Relaxed structures: Cu2Ge

The crystal structure of Cu2Ge was changed from Fm-3m to P-62m, Pnma or P4/nmm. The composition was held, and the atoms and the lattice relaxed within each structure's symmetry.

Cu2Ge (Fm-3m), relaxed in PBEsol (Quantum ESPRESSO):
{"group": "Fm-3m", "cell": {"a": 5.584}, "sites": [["Cu", "8c", 0.25, 0.25, 0.25], ["Ge", "4a", 0, 0, 0]]}

Cu2Ge (Fm-3m), relaxed in LDA (VASP):
{"group": "Fm-3m", "cell": {"a": 5.547}, "sites": [["Cu", "8c", 0.25, 0.25, 0.25], ["Ge", "4a", 0, 0, 0]]}

Cu2Ge (P-62m), unstable to distortion according to a learned potential, relaxed in r2SCAN (VASP):
{"group": "P-62m", "cell": {"a": 6.102, "c": 3.868}, "sites": [["Cu", "3f", 0, 0.5745, 0], ["Cu", "3g", 0, 0.2414, 0.5], ["Ge", "1a", 0, 0, 0], ["Ge", "2d", "1/3", "2/3", 0.5]]}

Cu2Ge (P-62m), unstable to distortion according to a learned potential, relaxed in PBEsol (Quantum ESPRESSO):
{"group": "P-62m", "cell": {"a": 6.053, "c": 3.849}, "sites": [["Cu", "3f", 0, 0.5711, 0], ["Cu", "3g", 0, 0.241, 0.5], ["Ge", "1a", 0, 0, 0], ["Ge", "2d", "1/3", "2/3", 0.5]]}

Cu2Ge (P-62m), unstable to distortion according to a learned potential, relaxed in LDA (VASP):
{"group": "P-62m", "cell": {"a": 6.009, "c": 3.827}, "sites": [["Cu", "3f", 0, 0.5698, 0], ["Cu", "3g", 0, 0.2406, 0.5], ["Ge", "1a", 0, 0, 0], ["Ge", "2d", "1/3", "2/3", 0.5]]}

Cu2Ge (Pnma), relaxed in r2SCAN (VASP):
{"group": "Pnma", "cell": {"a": 5.191, "b": 3.727, "c": 8.085}, "sites": [["Cu", "4c", 0.1162, 0.25, 0.7577], ["Cu", "4c", 0.1383, 0.25, 0.4302], ["Ge", "4c", 0.1461, 0.25, 0.1033]]}

Cu2Ge (Pnma), relaxed in PBEsol (Quantum ESPRESSO):
{"group": "Pnma", "cell": {"a": 5.151, "b": 3.707, "c": 8.058}, "sites": [["Cu", "4c", 0.1161, 0.25, 0.7556], ["Cu", "4c", 0.1387, 0.25, 0.4294], ["Ge", "4c", 0.1452, 0.25, 0.1034]]}

Cu2Ge (Pnma), relaxed in LDA (VASP):
{"group": "Pnma", "cell": {"a": 5.107, "b": 3.68, "c": 8.022}, "sites": [["Cu", "4c", 0.1152, 0.25, 0.7547], ["Cu", "4c", 0.1391, 0.25, 0.4294], ["Ge", "4c", 0.1457, 0.25, 0.104]]}

Cu2Ge (P4/nmm), relaxed in r2SCAN (VASP):
{"group": "P4/nmm", "origin": 2, "cell": {"a": 3.698, "c": 5.957}, "sites": [["Cu", "2a", 0.25, 0.75, 0], ["Cu", "2c", 0.25, 0.25, 0.7027], ["Ge", "2c", 0.25, 0.25, 0.2966]]}

Cu2Ge (P4/nmm), relaxed in PBEsol (Quantum ESPRESSO):
{"group": "P4/nmm", "origin": 2, "cell": {"a": 3.665, "c": 5.944}, "sites": [["Cu", "2a", 0.25, 0.75, 0], ["Cu", "2c", 0.25, 0.25, 0.705], ["Ge", "2c", 0.25, 0.25, 0.3012]]}

Cu2Ge (P4/nmm), relaxed in LDA (VASP):
{"group": "P4/nmm", "origin": 2, "cell": {"a": 3.641, "c": 5.894}, "sites": [["Cu", "2a", 0.25, 0.75, 0], ["Cu", "2c", 0.25, 0.25, 0.7069], ["Ge", "2c", 0.25, 0.25, 0.302]]}
